Relaxed structures: HfZn2

In HfZn2, every Zn atom was replaced by Co or Cd. Each began in the structure of HfZn2, and the atoms and the lattice relaxed within its symmetry.

HfZn2 (Fd-3m), relaxed in vdW-DF-C09 (SIESTA):
{"group": "Fd-3m", "origin": 2, "cell": {"a": 7.231}, "sites": [["Hf", "8b", 0.125, 0.125, 0.625], ["Zn", "16c", 0, 0, 0]]}

HfCd2 (Fd-3m), unstable to distortion according to a learned potential, relaxed in vdW-DF-C09 (SIESTA):
{"group": "Fd-3m", "origin": 2, "cell": {"a": 7.86}, "sites": [["Cd", "16c", 0, 0, 0], ["Hf", "8b", 0.125, 0.125, 0.625]]}

HfCd2 (Fd-3m), held on the lattice of HfZn2, relaxed in PBEsol (VASP):
{"group": "Fd-3m", "origin": 2, "cell": {"a": 7.231}, "sites": [["Cd", "16c", 0, 0, 0], ["Hf", "8b", 0.125, 0.125, 0.625]]}
